Relaxed structures: Fe3Pd

In Fe3Pd, the spins of the Fe atoms were started parallel, alternating in sign from one plane of Fe to the next, or absent. The atoms, the lattice and the sizes of the moments relaxed in each state.

Fe3Pd (Pm-3m), spins ferromagnetic, relaxed in PBE (VASP):
{"group": "Pm-3m", "cell": {"a": 3.729}, "sites": [["Fe", "3c", 0, 0.5, 0.5], ["Pd", "1a", 0, 0, 0]]}

Fe3Pd (started in Pm-3m), spins alternating (111) planes, relaxed in PBE (VASP):
{"group": "R-3m", "cell": {"a": 5.196, "c": 6.475}, "sites": [["Fe", "9e", 0, 0.5, 0], ["Pd", "3a", 0, 0, 0]]}

Fe3Pd (Pm-3m), no spin, relaxed in PBE (VASP):
{"group": "Pm-3m", "cell": {"a": 3.584}, "sites": [["Fe", "3c", 0, 0.5, 0.5], ["Pd", "1a", 0, 0, 0]]}
